Relaxed structures: TaS2

One point defect at a time was put into TaS2: S vacancy; Ta vacancy; H interstitial. The perfect cell has 24 atoms. Its lattice was held, and the atoms relaxed.

A neutral S vacancy in TaS2 (P63/mmc), 24-atom cell, relaxed in PBE+D3(BJ) (VASP):
{"group": "P3m1", "cell": {"a": 6.602, "c": 12.031}, "sites": [["S", "1a", 0, 0, 0.8458], ["S", "1b", "1/3", "2/3", 0.1224], ["S", "1b", "1/3", "2/3", 0.3786], ["S", "3d", 0.0007, 0.5004, 0.8868], ["S", "3d", 0.0053, 0.5027, 0.6186], ["S", "3d", 0.3318, 0.1659, 0.1198], ["S", "3d", 0.3319, 0.166, 0.3812], ["Ta", "1a", 0, 0, 0.2506], ["Ta", "1b", "1/3", "2/3", 0.7532], ["Ta", "3d", 0.3675, 0.1838, 0.7529], ["Ta", "3d", 0.5027, 0.0055, 0.2505]]}

A neutral Ta vacancy in TaS2 (P63/mmc), 24-atom cell, relaxed in PBE+D3(BJ) (VASP):
{"group": "P-6m2", "cell": {"a": 6.602, "c": 12.031}, "sites": [["S", "2g", 0, 0, 0.3696], ["S", "2h", "1/3", "2/3", 0.1271], ["S", "6n", 0.0002, 0.5001, 0.3697], ["S", "6n", 0.3438, 0.1719, 0.1304], ["Ta", "1d", "1/3", "2/3", 0.5], ["Ta", "3j", 0.5059, 0.0118, 0], ["Ta", "3k", 0.3336, 0.1668, 0.5]]}

A neutral H interstitial in TaS2 (P63/mmc), 24-atom cell, relaxed in PBE+D3(BJ) (VASP):
{"group": "P-6m2", "cell": {"a": 6.602, "c": 12.031}, "sites": [["H", "1d", "1/3", "2/3", 0.5], ["S", "2g", 0, 0, 0.1299], ["S", "2i", "2/3", "1/3", 0.3713], ["S", "6n", 0.1636, 0.3272, 0.3678], ["S", "6n", 0.5001, 0.0002, 0.1303], ["Ta", "1b", 0, 0, 0.5], ["Ta", "1e", "2/3", "1/3", 0], ["Ta", "3j", 0.1669, 0.3338, 0], ["Ta", "3k", 0.0052, 0.5026, 0.5]]}
